Relaxed structures: LaAl2Ge2

In LaAl2Ge2, every La atom was replaced by Ca or Y. Each began in the structure of LaAl2Ge2, and the atoms and the lattice relaxed within its symmetry.

LaAl2Ge2 (P-3m1), relaxed in revTPSS (VASP):
{"group": "P-3m1", "cell": {"a": 4.284, "c": 6.976}, "sites": [["Al", "2d", "1/3", "2/3", 0.6379], ["Ge", "2d", "1/3", "2/3", 0.2696], ["La", "1a", 0, 0, 0]]}

LaAl2Ge2 (P-3m1), relaxed in PBE (CP2K):
{"group": "P-3m1", "cell": {"a": 4.349, "c": 7.035}, "sites": [["Al", "2d", "1/3", "2/3", 0.6393], ["Ge", "2d", "1/3", "2/3", 0.2721], ["La", "1a", 0, 0, 0]]}

CaAl2Ge2 (P-3m1), relaxed in revTPSS (VASP):
{"group": "P-3m1", "cell": {"a": 4.176, "c": 7.089}, "sites": [["Al", "2d", "1/3", "2/3", 0.6277], ["Ca", "1a", 0, 0, 0], ["Ge", "2d", "1/3", "2/3", 0.2579]]}

YAl2Ge2 (P-3m1), relaxed in revTPSS (VASP):
{"group": "P-3m1", "cell": {"a": 4.243, "c": 6.577}, "sites": [["Al", "2d", "1/3", "2/3", 0.6449], ["Ge", "2d", "1/3", "2/3", 0.2566], ["Y", "1a", 0, 0, 0]]}

YAl2Ge2 (P-3m1), relaxed in PBE (CP2K):
{"group": "P-3m1", "cell": {"a": 4.296, "c": 6.625}, "sites": [["Al", "2d", "1/3", "2/3", 0.646], ["Ge", "2d", "1/3", "2/3", 0.2579], ["Y", "1a", 0, 0, 0]]}
